Relaxed structures: BN

A uniaxial stress strained BN along [1-100]. Positive strain is tensile. The atoms and the rest of the lattice relaxed, so that the only stress is the imposed one.

BN (P63/mmc), -1.5% uniaxial strain along [1-100], relaxed in rev-vdW-DF2 (VASP):
{"group": "Cmcm", "cell": {"a": 2.519, "b": 4.282, "c": 6.541}, "sites": [["B", "4c", 0, 0.0022, 0.75], ["N", "4c", 0, 0.3325, 0.25]]}

BN (P63/mmc), -1.5% uniaxial strain along [1-100], relaxed in LDA (GPAW):
{"group": "Cmcm", "cell": {"a": 2.497, "b": 4.244, "c": 6.409}, "sites": [["B", "4c", 0, 0.0039, 0.75], ["N", "4c", 0, 0.331, 0.25]]}

BN (P63/mmc), -1.5% uniaxial strain along [1-100], relaxed in r2SCAN+rVV10 (VASP):
{"group": "Cmcm", "cell": {"a": 2.51, "b": 4.267, "c": 6.519}, "sites": [["B", "4c", 0, 0.0081, 0.75], ["N", "4c", 0, 0.3266, 0.25]]}

BN (P63/mmc), +1.5% uniaxial strain along [1-100], relaxed in rev-vdW-DF2 (VASP):
{"group": "Cmcm", "cell": {"a": 2.502, "b": 4.413, "c": 6.554}, "sites": [["B", "4c", 0, 0.003, 0.75], ["N", "4c", 0, 0.3353, 0.75]]}

BN (P63/mmc), +1.5% uniaxial strain along [1-100], relaxed in LDA (GPAW):
{"group": "Cmcm", "cell": {"a": 2.479, "b": 4.373, "c": 6.42}, "sites": [["B", "4c", 0, 0.0039, 0.75], ["N", "4c", 0, 0.336, 0.75]]}

BN (P63/mmc), +3% uniaxial strain along [1-100], relaxed in rev-vdW-DF2 (VASP):
{"group": "Cmcm", "cell": {"a": 2.495, "b": 4.478, "c": 6.56}, "sites": [["B", "4c", 0, 0.0055, 0.75], ["N", "4c", 0, 0.3369, 0.75]]}

BN (P63/mmc), +3% uniaxial strain along [1-100], relaxed in LDA (GPAW):
{"group": "Cmcm", "cell": {"a": 2.471, "b": 4.438, "c": 6.423}, "sites": [["B", "4c", 0, 0.0068, 0.75], ["N", "4c", 0, 0.3379, 0.75]]}

BN (P63/mmc), +3% uniaxial strain along [1-100], relaxed in r2SCAN+rVV10 (VASP):
{"group": "Cmcm", "cell": {"a": 2.487, "b": 4.462, "c": 6.55}, "sites": [["B", "4c", 0, 0.0093, 0.75], ["N", "4c", 0, 0.3407, 0.75]]}

BN (P63/mmc), +3% uniaxial strain along [1-100], other dimensions held, relaxed in rev-vdW-DF2 (VASP):
{"group": "Cmcm", "cell": {"a": 2.51, "b": 4.478, "c": 6.548}, "sites": [["B", "4c", 0, 0.005, 0.75], ["N", "4c", 0, 0.3368, 0.75]]}

BN (P63/mmc), +3% uniaxial strain along [1-100], other dimensions held, relaxed in LDA (GPAW):
{"group": "Cmcm", "cell": {"a": 2.488, "b": 4.438, "c": 6.415}, "sites": [["B", "4c", 0, 0.0062, 0.75], ["N", "4c", 0, 0.3377, 0.75]]}

BN (P63/mmc), +3% uniaxial strain along [1-100], other dimensions held, relaxed in r2SCAN+rVV10 (VASP):
{"group": "Cmcm", "cell": {"a": 2.501, "b": 4.462, "c": 6.532}, "sites": [["B", "4c", 0, 0.0067, 0.75], ["N", "4c", 0, 0.3385, 0.75]]}
